Relaxed structures: Hf6RuAl2

One point defect at a time was put into Hf6RuAl2: Ru-on-Al antisite; Ru-on-Hf antisite (13-fold site). The perfect cell has 27 atoms. Its lattice was held, and the atoms relaxed.

A neutral Ru-on-Al antisite in Hf6RuAl2 (P-62m), 27-atom cell, relaxed in r2SCAN:
{"group": "P-6", "cell": {"a": 7.937, "c": 9.83}, "sites": [["Al", "1c", "1/3", "2/3", 0], ["Al", "2h", "1/3", "2/3", 0.3172], ["Al", "2i", "2/3", "1/3", 0.3453], ["Hf", "3j", 0.0135, 0.2625, 0], ["Hf", "3k", 0.007, 0.6054, 0.5], ["Hf", "6l", 0.0035, 0.2628, 0.3351], ["Hf", "6l", 0.4114, 0.3919, 0.1606], ["Ru", "1b", 0, 0, 0.5], ["Ru", "1e", "2/3", "1/3", 0], ["Ru", "2g", 0, 0, 0.1699]]}

A neutral Ru-on-Al antisite in Hf6RuAl2 (P-62m), 27-atom cell, relaxed in PBEsol:
{"group": "P-6", "cell": {"a": 7.882, "c": 9.728}, "sites": [["Al", "1c", "1/3", "2/3", 0], ["Al", "2h", "1/3", "2/3", 0.3177], ["Al", "2i", "2/3", "1/3", 0.3455], ["Hf", "3j", 0.0132, 0.2649, 0], ["Hf", "3k", 0.0071, 0.6063, 0.5], ["Hf", "6l", 0.0033, 0.2642, 0.3346], ["Hf", "6l", 0.4105, 0.3907, 0.1611], ["Ru", "1b", 0, 0, 0.5], ["Ru", "1e", "2/3", "1/3", 0], ["Ru", "2g", 0, 0, 0.1692]]}

A neutral Ru-on-Hf antisite (13-fold site) in Hf6RuAl2 (P-62m), 27-atom cell, relaxed in r2SCAN:
{"group": "Amm2", "cell": {"a": 9.83, "b": 13.748, "c": 7.937}, "sites": [["Al", "4e", 0.5, 0.167, 0.5005], ["Al", "8f", 0.1585, 0.1626, 0.4963], ["Hf", "2b", 0.5, 0, 0.7359], ["Hf", "4c", 0.166, 0, 0.7324], ["Hf", "4c", 0.3392, 0, 0.395], ["Hf", "4d", 0, 0.1957, 0.8018], ["Hf", "4e", 0.5, 0.1303, 0.1285], ["Hf", "8f", 0.1654, 0.1297, 0.1312], ["Hf", "8f", 0.328, 0.1996, 0.8004], ["Ru", "2a", 0, 0, 0.4384], ["Ru", "2a", 0, 0, 0.9947], ["Ru", "4c", 0.3309, 0, 0.0013]]}

A neutral Ru-on-Hf antisite (13-fold site) in Hf6RuAl2 (P-62m), 27-atom cell, relaxed in PBEsol:
{"group": "Amm2", "cell": {"a": 9.728, "b": 13.652, "c": 7.882}, "sites": [["Al", "4e", 0.5, 0.1672, 0.5002], ["Al", "8f", 0.1584, 0.1627, 0.4962], ["Hf", "2b", 0.5, 0, 0.7344], ["Hf", "4c", 0.1661, 0, 0.7316], ["Hf", "4c", 0.3389, 0, 0.3938], ["Hf", "4d", 0, 0.1948, 0.8024], ["Hf", "4e", 0.5, 0.1311, 0.129], ["Hf", "8f", 0.1653, 0.1306, 0.1325], ["Hf", "8f", 0.3281, 0.1992, 0.8006], ["Ru", "2a", 0, 0, 0.4376], ["Ru", "2a", 0, 0, 0.9952], ["Ru", "4c", 0.331, 0, 0.0008]]}
